Relaxed structures: LuS

The outermost plane of Lu on both faces of a (001) film of LuS was replaced by Sc, Y or Zr. The film has 8 atoms in its cell. They relaxed, at the in-plane lattice that an earlier step gave it.

A (001) film of LuS, about 11 Å thick, relaxed in PBEsol:
8
Lattice="3.7527 0 0 0 3.7527 0 0 0 20.9605" pbc="T T F"
S 0 0 6.285
Lu 1.876 1.876 6.678
Lu 0 0 9.029
S 1.876 1.876 9.244
S 0 0 11.716
Lu 1.876 1.876 11.932
Lu 0 0 14.282
S 1.876 1.876 14.676

A (001) film of LuS, about 11 Å thick, relaxed in r2SCAN:
8
Lattice="3.7527 0 0 0 3.7527 0 0 0 20.9605" pbc="T T F"
S 0 0 6.157
Lu 1.876 1.876 6.627
Lu 0 0 8.91
S 1.876 1.876 9.258
S 0 0 11.702
Lu 1.876 1.876 12.051
Lu 0 0 14.334
S 1.876 1.876 14.803

A (001) film of LuS, about 11 Å thick, with Sc for the outermost Lu, relaxed in PBEsol:
8
Lattice="3.7527 0 0 0 3.7527 0 0 0 21.3333" pbc="T T F"
S 0 0 6.568
Sc 1.876 1.876 6.92
Lu 0 0 9.257
S 1.876 1.876 9.401
S 0 0 11.933
Lu 1.876 1.876 12.076
Sc 0 0 14.414
S 1.876 1.876 14.766

A (001) film of LuS, about 11 Å thick, with Sc for the outermost Lu, relaxed in r2SCAN:
8
Lattice="3.7527 0 0 0 3.7527 0 0 0 21.3333" pbc="T T F"
S 0 0 6.478
Sc 1.876 1.876 6.867
Lu 0 0 9.178
S 1.876 1.876 9.405
S 0 0 11.928
Lu 1.876 1.876 12.156
Sc 0 0 14.467
S 1.876 1.876 14.855

A (001) film of LuS, about 11 Å thick, with Y for the outermost Lu, relaxed in PBEsol:
8
Lattice="3.7527 0 0 0 3.7527 0 0 0 21.3333" pbc="T T F"
S 0 0 6.405
Y 1.876 1.876 6.797
Lu 0 0 9.159
S 1.876 1.876 9.461
S 0 0 11.872
Lu 1.876 1.876 12.175
Y 0 0 14.537
S 1.876 1.876 14.928

A (001) film of LuS, about 11 Å thick, with Y for the outermost Lu, relaxed in r2SCAN:
8
Lattice="3.7527 0 0 0 3.7527 0 0 0 21.3333" pbc="T T F"
S 0 0 6.301
Y 1.876 1.876 6.74
Lu 0 0 9.081
S 1.876 1.876 9.457
S 0 0 11.876
Lu 1.876 1.876 12.253
Y 0 0 14.593
S 1.876 1.876 15.032

A (001) film of LuS, about 11 Å thick, with Zr for the outermost Lu, relaxed in PBEsol:
8
Lattice="3.7527 0 0 0 3.7527 0 0 0 21.3333" pbc="T T F"
S 0 0 6.441
Zr 1.876 1.876 6.949
Lu 0 0 9.14
S 1.876 1.876 9.461
S 0 0 11.872
Lu 1.876 1.876 12.193
Zr 0 0 14.384
S 1.876 1.876 14.892

A (001) film of LuS, about 11 Å thick, with Zr for the outermost Lu, relaxed in r2SCAN:
8
Lattice="3.7527 0 0 0 3.7527 0 0 0 21.3333" pbc="T T F"
S 0 0 6.294
Zr 1.876 1.876 6.886
Lu 0 0 9.031
S 1.876 1.876 9.464
S 0 0 11.87
Lu 1.876 1.876 12.302
Zr 0 0 14.448
S 1.876 1.876 15.039
